Relaxed structures: CsMg3ZnPAs2

In CsMg3ZnPAs2, every Cs atom was replaced by Na, K or Rb. Each began in the structure of CsMg3ZnPAs2, and the atoms and the lattice relaxed within its symmetry.

CsMg3ZnPAs2 (Pmm2), relaxed in LDA (VASP):
{"group": "Pmm2", "cell": {"a": 4.21, "b": 4.359, "c": 10.324}, "sites": [["As", "1d", 0.5, 0.5, 0.2096], ["As", "1d", 0.5, 0.5, 0.784], ["Cs", "1a", 0, 0, 0.9982], ["Mg", "1b", 0, 0.5, 0.3518], ["Mg", "1c", 0.5, 0, 0.3409], ["Mg", "1c", 0.5, 0, 0.6506], ["P", "1a", 0, 0, 0.5009], ["Zn", "1b", 0, 0.5, 0.6574]]}

CsMg3ZnPAs2 (Pmm2), relaxed in vdW-DF3-opt1 (Quantum ESPRESSO):
{"group": "Pmm2", "cell": {"a": 4.246, "b": 4.399, "c": 10.452}, "sites": [["As", "1d", 0.5, 0.5, 0.2118], ["As", "1d", 0.5, 0.5, 0.7824], ["Cs", "1a", 0, 0, 0.9986], ["Mg", "1b", 0, 0.5, 0.3519], ["Mg", "1c", 0.5, 0, 0.3408], ["Mg", "1c", 0.5, 0, 0.6498], ["P", "1a", 0, 0, 0.5], ["Zn", "1b", 0, 0.5, 0.6581]]}

NaMg3ZnPAs2 (Pmm2), unstable to distortion according to a learned potential, relaxed in PBEsol (our DFT code):
{"group": "Pmm2", "cell": {"a": 4.186, "b": 4.332, "c": 9.751}, "sites": [["As", "1d", 0.5, 0.5, 0.1814], ["As", "1d", 0.5, 0.5, 0.8079], ["Mg", "1b", 0, 0.5, 0.3396], ["Mg", "1c", 0.5, 0, 0.3281], ["Mg", "1c", 0.5, 0, 0.661], ["Na", "1a", 0, 0, 0.0083], ["P", "1a", 0, 0, 0.4986], ["Zn", "1b", 0, 0.5, 0.6684]]}

NaMg3ZnPAs2 (Pmm2), unstable to distortion according to a learned potential, relaxed in LDA (VASP):
{"group": "Pmm2", "cell": {"a": 4.141, "b": 4.285, "c": 9.607}, "sites": [["As", "1d", 0.5, 0.5, 0.1791], ["As", "1d", 0.5, 0.5, 0.8107], ["Mg", "1b", 0, 0.5, 0.3386], ["Mg", "1c", 0.5, 0, 0.3274], ["Mg", "1c", 0.5, 0, 0.6626], ["Na", "1a", 0, 0, 0.0073], ["P", "1a", 0, 0, 0.4989], ["Zn", "1b", 0, 0.5, 0.6687]]}

NaMg3ZnPAs2 (Pmm2), unstable to distortion according to a learned potential, relaxed in vdW-DF3-opt1 (Quantum ESPRESSO):
{"group": "Pmm2", "cell": {"a": 4.177, "b": 4.326, "c": 9.76}, "sites": [["As", "1d", 0.5, 0.5, 0.1828], ["As", "1d", 0.5, 0.5, 0.8076], ["Mg", "1b", 0, 0.5, 0.3391], ["Mg", "1c", 0.5, 0, 0.3277], ["Mg", "1c", 0.5, 0, 0.6612], ["Na", "1a", 0, 0, 0.0078], ["P", "1a", 0, 0, 0.4979], ["Zn", "1b", 0, 0.5, 0.6694]]}

KMg3ZnPAs2 (Pmm2), relaxed in PBEsol (our DFT code):
{"group": "Pmm2", "cell": {"a": 4.222, "b": 4.367, "c": 10.062}, "sites": [["As", "1d", 0.5, 0.5, 0.1962], ["As", "1d", 0.5, 0.5, 0.7963], ["K", "1a", 0, 0, 0.001], ["Mg", "1b", 0, 0.5, 0.3457], ["Mg", "1c", 0.5, 0, 0.3346], ["Mg", "1c", 0.5, 0, 0.6559], ["P", "1a", 0, 0, 0.5003], ["Zn", "1b", 0, 0.5, 0.6635]]}

KMg3ZnPAs2 (Pmm2), relaxed in LDA (VASP):
{"group": "Pmm2", "cell": {"a": 4.176, "b": 4.316, "c": 9.868}, "sites": [["As", "1d", 0.5, 0.5, 0.1923], ["As", "1d", 0.5, 0.5, 0.8007], ["K", "1a", 0, 0, 0.9998], ["Mg", "1b", 0, 0.5, 0.3439], ["Mg", "1c", 0.5, 0, 0.333], ["Mg", "1c", 0.5, 0, 0.6581], ["P", "1a", 0, 0, 0.5007], ["Zn", "1b", 0, 0.5, 0.6649]]}

KMg3ZnPAs2 (Pmm2), relaxed in vdW-DF3-opt1 (Quantum ESPRESSO):
{"group": "Pmm2", "cell": {"a": 4.211, "b": 4.356, "c": 10.011}, "sites": [["As", "1d", 0.5, 0.5, 0.1953], ["As", "1d", 0.5, 0.5, 0.7983], ["K", "1a", 0, 0, 0.0002], ["Mg", "1b", 0, 0.5, 0.3443], ["Mg", "1c", 0.5, 0, 0.3332], ["Mg", "1c", 0.5, 0, 0.657], ["P", "1a", 0, 0, 0.4998], ["Zn", "1b", 0, 0.5, 0.6654]]}

RbMg3ZnPAs2 (Pmm2), relaxed in PBEsol (our DFT code):
{"group": "Pmm2", "cell": {"a": 4.238, "b": 4.386, "c": 10.252}, "sites": [["As", "1d", 0.5, 0.5, 0.2036], ["As", "1d", 0.5, 0.5, 0.7894], ["Mg", "1b", 0, 0.5, 0.349], ["Mg", "1c", 0.5, 0, 0.3378], ["Mg", "1c", 0.5, 0, 0.6528], ["P", "1a", 0, 0, 0.5005], ["Rb", "1a", 0, 0, 0.9999], ["Zn", "1b", 0, 0.5, 0.6603]]}

RbMg3ZnPAs2 (Pmm2), relaxed in LDA (VASP):
{"group": "Pmm2", "cell": {"a": 4.192, "b": 4.336, "c": 10.059}, "sites": [["As", "1d", 0.5, 0.5, 0.2], ["As", "1d", 0.5, 0.5, 0.7934], ["Mg", "1b", 0, 0.5, 0.3473], ["Mg", "1c", 0.5, 0, 0.3365], ["Mg", "1c", 0.5, 0, 0.6549], ["P", "1a", 0, 0, 0.5009], ["Rb", "1a", 0, 0, 0.9988], ["Zn", "1b", 0, 0.5, 0.6616]]}

RbMg3ZnPAs2 (Pmm2), relaxed in vdW-DF3-opt1 (Quantum ESPRESSO):
{"group": "Pmm2", "cell": {"a": 4.228, "b": 4.376, "c": 10.199}, "sites": [["As", "1d", 0.5, 0.5, 0.2028], ["As", "1d", 0.5, 0.5, 0.7912], ["Mg", "1b", 0, 0.5, 0.3476], ["Mg", "1c", 0.5, 0, 0.3366], ["Mg", "1c", 0.5, 0, 0.6538], ["P", "1a", 0, 0, 0.5], ["Rb", "1a", 0, 0, 0.9992], ["Zn", "1b", 0, 0.5, 0.6622]]}

RbMg3ZnPAs2 (Pmm2), held on the lattice of CsMg3ZnPAs2, relaxed in r2SCAN (our DFT code):
{"group": "Pmm2", "cell": {"a": 4.278, "b": 4.431, "c": 10.689}, "sites": [["As", "1d", 0.5, 0.5, 0.2157], ["As", "1d", 0.5, 0.5, 0.7774], ["Mg", "1b", 0, 0.5, 0.3526], ["Mg", "1c", 0.5, 0, 0.3418], ["Mg", "1c", 0.5, 0, 0.6471], ["P", "1a", 0, 0, 0.4989], ["Rb", "1a", 0, 0, 0.0027], ["Zn", "1b", 0, 0.5, 0.6571]]}

RbMg3ZnPAs2 (Pmm2), held on the lattice of CsMg3ZnPAs2, relaxed in PBEsol (our DFT code):
{"group": "Pmm2", "cell": {"a": 4.254, "b": 4.407, "c": 10.492}, "sites": [["As", "1d", 0.5, 0.5, 0.2089], ["As", "1d", 0.5, 0.5, 0.7836], ["Mg", "1b", 0, 0.5, 0.3511], ["Mg", "1c", 0.5, 0, 0.34], ["Mg", "1c", 0.5, 0, 0.6499], ["P", "1a", 0, 0, 0.5], ["Rb", "1a", 0, 0, 0.0017], ["Zn", "1b", 0, 0.5, 0.6581]]}

RbMg3ZnPAs2 (Pmm2), held on the lattice of CsMg3ZnPAs2, relaxed in LDA (VASP):
{"group": "Pmm2", "cell": {"a": 4.21, "b": 4.359, "c": 10.323}, "sites": [["As", "1d", 0.5, 0.5, 0.2059], ["As", "1d", 0.5, 0.5, 0.787], ["Mg", "1b", 0, 0.5, 0.3497], ["Mg", "1c", 0.5, 0, 0.3388], ["Mg", "1c", 0.5, 0, 0.6517], ["P", "1a", 0, 0, 0.5004], ["Rb", "1a", 0, 0, 0.0005], ["Zn", "1b", 0, 0.5, 0.6594]]}

RbMg3ZnPAs2 (Pmm2), held on the lattice of CsMg3ZnPAs2, relaxed in vdW-DF3-opt1 (Quantum ESPRESSO):
{"group": "Pmm2", "cell": {"a": 4.246, "b": 4.399, "c": 10.453}, "sites": [["As", "1d", 0.5, 0.5, 0.2081], ["As", "1d", 0.5, 0.5, 0.7854], ["Mg", "1b", 0, 0.5, 0.3498], ["Mg", "1c", 0.5, 0, 0.3388], ["Mg", "1c", 0.5, 0, 0.6509], ["P", "1a", 0, 0, 0.4995], ["Rb", "1a", 0, 0, 0.0007], ["Zn", "1b", 0, 0.5, 0.6601]]}
